Computed properties of Ta3ZrCN3 (R3m)

Ta3ZrCN3 was derived from Hf3ZrCN3 (R3m; itself made from Hf4CN3 by substitution) by replacing Hf by Ta.

PBEsol: plane-wave DFT (VASP), gave the structure
PET-OMat-S: machine-learned potential, relaxed for itself

Computing times, on virtual CPUs of a shared server
Method | k-points | One run
PBEsol (VASP) | 13×13×13 | 4.6 min on 2 CPUs
PET-OMat-S | n/a | under 1 s on 1 CPU
One run is the wall time to compute the 8-atom cell from scratch, at fixed geometry with those k-points, plus any analysis of its bands, orbitals and charges, which differs between methods.

The density of states is a broadened average over interpolated bands, and can be 20% or more from the value at the Fermi level itself. The formation energy's elemental references include diamond-cubic C.

{"space_group": "R3m (No. 160, hexagonal axes)", "abc_angstrom": [3.142, 3.142, 30.699], "angles": [90, 90, 120], "sites": [["C", "3a", 0, 0, 0.9991], ["N", "3a", 0, 0, 0.2498], ["N", "3a", 0, 0, 0.5029], ["N", "3a", 0, 0, 0.748], ["Zr", "3a", 0, 0, 0.1264], ["Ta", "3a", 0, 0, 0.8746], ["Ta", "3a", 0, 0, 0.3721], ["Ta", "3a", 0, 0, 0.6269]]}

At 0 K, PET-OMat-S finds it unstable, with imaginary vibration in a supercell of 32 atoms (down to 109i cm⁻¹).

Property | PBEsol | PET-OMat-S
Formation energy (eV/atom) | −1.225 | −1.100
Volume per atom (Å³) | 10.94 | 11.27
Bulk modulus (GPa) | n/a | 281
Density of states at E_F (states/eV per atom) | 0.33 | n/a

It has no band gap in PBEsol, and the states at the Fermi level are mainly Ta d.